Computed properties of Mn2IrNi3Ga2 (P-4m2)

The starting structure is a calculated one from the Open Quantum Materials Database.

We optimised the atoms and lattice with plane-wave PBEsol in VASP, keeping the symmetry. We then ran the hybrid HSE06 (our DFT code) on the result.

Computing times, on virtual CPUs of a shared AMD EPYC server
Method | k-points | One run
PBEsol (VASP) | 9×9×5 | not given
r2SCAN (our DFT code) | 9×9×5 | 2.3 min on 4 CPUs
HSE06 (our DFT code) | 7×7×4 | 81 s on 6 CPUs
PBEsol+DMFT (w2dynamics) | 10×10×6 | not given
One run is the wall time to compute the 8-atom cell from scratch, at fixed geometry with those k-points, plus any analysis of its bands, orbitals and charges, which differs between methods. DMFT's k-points and times are for primitive cells, which can have fewer atoms, and one run covers its bands and all the iterations of its loop.

The formation energy's elemental references include antiferromagnetic fcc Mn. The anisotropy is the energy with the spins across an axis, as a mean over such directions, less that with them along it. Here that axis is the crystal's main axis of symmetry. It is the spin-orbit part alone, with no dipolar or shape energy, for a perfectly ordered crystal at 0 K, from the magnetic force theorem on a finer k-mesh than the one listed (in the first method, 17×17×10). In tests on 17 metals, PBEsol gave the measured sign for 16, but came within a factor of two for only 10. HSE06 tends to make a metal's bands too wide and its moments too large, so a GGA is often nearer to measurement. Bulk Mn2IrNi3Ga2 was computed with parallel spins. At its relaxed geometry under PBEsol, one antiparallel start ends within 15 meV per magnetic atom, so the true order is left open.

The crystal is tetragonal (P-4m2). Its primitive cell in extended XYZ format, in Å:
8
Lattice="3.8261 0 0 0 3.8261 0 0 0 6.6498" pbc="T T T"
Mn 0 1.913 1.617
Mn 1.913 0 5.033
Ni 0 0 0
Ni 1.913 1.913 0
Ni 1.913 1.913 3.325
Ga 0 1.913 5.055
Ga 1.913 0 1.595
Ir 0 0 3.325

Formation energy (eV/atom): PBEsol gives −0.305
Spin moment per atom (μB): PBEsol gives 0.97, HSE06 gives 1.14
Volume per atom (Å³): PBEsol gives 12.17
Magnetocrystalline anisotropy (positive for an easy axis), in meV/atom: PBEsol gives 0.034

It has no band gap in PBEsol, and the states at the Fermi level are mainly Ni d and Mn d. It has none in HSE06 either. In our DFT code, PBEsol gives a magnetocrystalline anisotropy (positive for an easy axis) of 0.007 meV/atom. LDA in our DFT code disagrees on the magnetocrystalline anisotropy (positive for an easy axis), giving −0.036 meV/atom. r2SCAN in our DFT code disagrees on the formation energy, giving −0.432 eV/atom. Dynamical mean-field theory (PBEsol+DMFT in w2dynamics; U = 6 eV and J = 0.76 eV on Mn d; U = 8.5 eV and J = 0.93 eV on Ni d) describes the paramagnet at 600 K. Such results depend on U and J. The paramagnet is a bad metal, in which d electrons of Mn scatter too strongly to form quasiparticles, so it has no mass enhancement. It has unscreened d moments of up to 3.4 μB.

At 0 K, PBEsol in our DFT code finds no imaginary vibration at the zone centre.